Relaxed structures: Ti2GaC

Shear strain was applied to Ti2GaC between [0001] and [11-20]. The strain is the decrease of the right angle between them, in hundredths of a radian. Indices refer to the conventional cell of the ordered crystal (P63/mmc). Only the atoms relaxed in the strained cells.

Ti2GaC (P63/mmc), +1.8% shear strain between [0001] and [11-20], relaxed in PBEsol (GPAW):
{"group": "C2/c", "cell": {"a": 3.047, "b": 5.278, "c": 13.309, "beta": 91.03}, "sites": [["C", "4a", 0, 0, 0], ["Ga", "4e", 0, 0.3339, 0.25], ["Ti", "8f", 0.0044, 0.3333, 0.5854]]}

Ti2GaC (P63/mmc), +1.8% shear strain between [0001] and [11-20], relaxed in PBE (VASP):
{"group": "C2/c", "cell": {"a": 3.08, "b": 5.334, "c": 13.456, "beta": 91.03}, "sites": [["C", "4a", 0, 0, 0], ["Ga", "4e", 0, 0.3339, 0.25], ["Ti", "8f", 0.0044, 0.3333, 0.5849]]}

Ti2GaC (P63/mmc), +3.6% shear strain between [0001] and [11-20], relaxed in PBEsol (GPAW):
{"group": "C2/c", "cell": {"a": 3.048, "b": 5.278, "c": 13.31, "beta": 92.06}, "sites": [["C", "4a", 0, 0, 0], ["Ga", "4e", 0, 0.3354, 0.25], ["Ti", "8f", 0.0088, 0.3334, 0.5854]]}

Ti2GaC (P63/mmc), +3.6% shear strain between [0001] and [11-20], relaxed in PBE (VASP):
{"group": "C2/c", "cell": {"a": 3.08, "b": 5.334, "c": 13.458, "beta": 92.06}, "sites": [["C", "4a", 0, 0, 0], ["Ga", "4e", 0, 0.3355, 0.25], ["Ti", "8f", 0.0089, 0.3333, 0.5849]]}

Ti2GaC (P63/mmc), +5.4% shear strain between [0001] and [11-20], relaxed in PBEsol (GPAW):
{"group": "C2/c", "cell": {"a": 3.048, "b": 5.278, "c": 13.313, "beta": 93.09}, "sites": [["C", "4a", 0, 0, 0], ["Ga", "4e", 0, 0.338, 0.25], ["Ti", "8f", 0.0134, 0.3334, 0.5854]]}

Ti2GaC (P63/mmc), +5.4% shear strain between [0001] and [11-20], relaxed in PBE (VASP):
{"group": "C2/c", "cell": {"a": 3.081, "b": 5.334, "c": 13.46, "beta": 93.09}, "sites": [["C", "4a", 0, 0, 0], ["Ga", "4e", 0, 0.338, 0.25], ["Ti", "8f", 0.0135, 0.3334, 0.5848]]}
